Relaxed structures: Y6CoBr10

A uniaxial stress strained Y6CoBr10 along [100]. Positive strain is tensile. Indices refer to the conventional cell of the ordered crystal (P-1). The atoms and the rest of the lattice relaxed, so that the only stress is the imposed one.

Y6CoBr10 (P-1), spin-polarized, relaxed in PBEsol (VASP):
{"group": "P-1", "cell": {"a": 7.16, "b": 8.838, "c": 9.001, "alpha": 107.98, "beta": 97.02, "gamma": 105.2}, "sites": [["Br", "2i", 0.0487, 0.6843, 0.4122], ["Br", "2i", 0.1477, 0.0396, 0.2258], ["Br", "2i", 0.2412, 0.413, 0.038], ["Br", "2i", 0.2865, 0.7621, 0.8512], ["Br", "2i", 0.4123, 0.1263, 0.6777], ["Co", "1h", 0.5, 0.5, 0.5], ["Y", "2i", 0.1372, 0.3643, 0.3223], ["Y", "2i", 0.3762, 0.4543, 0.7485], ["Y", "2i", 0.4673, 0.7879, 0.5864]]}

Y6CoBr10 (P-1), -1% uniaxial strain along [100], spin-polarized, relaxed in PBEsol (VASP) (doubtful: the cells may differ in a second way, such as a distortion that only some of them made, so their differences needn't come from the stated change):
{"group": "P-1", "cell": {"a": 7.088, "b": 8.884, "c": 8.93, "alpha": 107.71, "beta": 105.19, "gamma": 96.74}, "sites": [["Br", "2i", 0.047, 0.4096, 0.683], ["Br", "2i", 0.1419, 0.2251, 0.0402], ["Br", "2i", 0.2413, 0.0368, 0.415], ["Br", "2i", 0.2872, 0.8556, 0.7619], ["Br", "2i", 0.4102, 0.6801, 0.1283], ["Co", "1h", 0.5, 0.5, 0.5], ["Y", "2i", 0.1361, 0.3214, 0.3648], ["Y", "2i", 0.3795, 0.7421, 0.4568], ["Y", "2i", 0.4688, 0.592, 0.7987]]}

Y6CoBr10 (P-1), -2% uniaxial strain along [100], spin-polarized, relaxed in PBEsol (VASP) (doubtful: the cells may differ in a second way, such as a distortion that only some of them made, so their differences needn't come from the stated change):
{"group": "P-1", "cell": {"a": 7.016, "b": 8.891, "c": 8.94, "alpha": 107.73, "beta": 105.01, "gamma": 96.6}, "sites": [["Br", "2i", 0.0476, 0.4088, 0.6843], ["Br", "2i", 0.1396, 0.2254, 0.0408], ["Br", "2i", 0.2391, 0.037, 0.4155], ["Br", "2i", 0.2892, 0.8574, 0.7631], ["Br", "2i", 0.4096, 0.6802, 0.1285], ["Co", "1h", 0.5, 0.5, 0.5], ["Y", "2i", 0.1342, 0.3219, 0.3653], ["Y", "2i", 0.3794, 0.7426, 0.4571], ["Y", "2i", 0.4689, 0.5921, 0.799]]}

Y6CoBr10 (P-1), -3% uniaxial strain along [100], spin-polarized, relaxed in PBEsol (VASP) (doubtful: the cells may differ in a second way, such as a distortion that only some of them made, so their differences needn't come from the stated change):
{"group": "P-1", "cell": {"a": 6.944, "b": 8.949, "c": 8.982, "alpha": 107.92, "beta": 96.58, "gamma": 105.03}, "sites": [["Br", "2i", 0.0493, 0.6876, 0.4088], ["Br", "2i", 0.1391, 0.0451, 0.2269], ["Br", "2i", 0.2355, 0.4149, 0.0394], ["Br", "2i", 0.2842, 0.7634, 0.8573], ["Br", "2i", 0.4086, 0.1283, 0.6774], ["Co", "1h", 0.5, 0.5, 0.5], ["Y", "2i", 0.1425, 0.3726, 0.3303], ["Y", "2i", 0.376, 0.4573, 0.7503], ["Y", "2i", 0.4674, 0.7985, 0.5935]]}

Y6CoBr10 (P-1), -3% uniaxial strain along [100], other dimensions held, spin-polarized, relaxed in PBEsol (VASP):
{"group": "P-1", "cell": {"a": 6.946, "b": 8.821, "c": 8.997, "alpha": 108.14, "beta": 96.81, "gamma": 104.76}, "sites": [["Br", "2i", 0.0497, 0.6889, 0.4092], ["Br", "2i", 0.1393, 0.039, 0.2258], ["Br", "2i", 0.2321, 0.4131, 0.0375], ["Br", "2i", 0.2947, 0.768, 0.8584], ["Br", "2i", 0.4095, 0.1264, 0.6784], ["Co", "1h", 0.5, 0.5, 0.5], ["Y", "2i", 0.13, 0.3648, 0.3233], ["Y", "2i", 0.3773, 0.4559, 0.7512], ["Y", "2i", 0.4679, 0.7894, 0.5871]]}
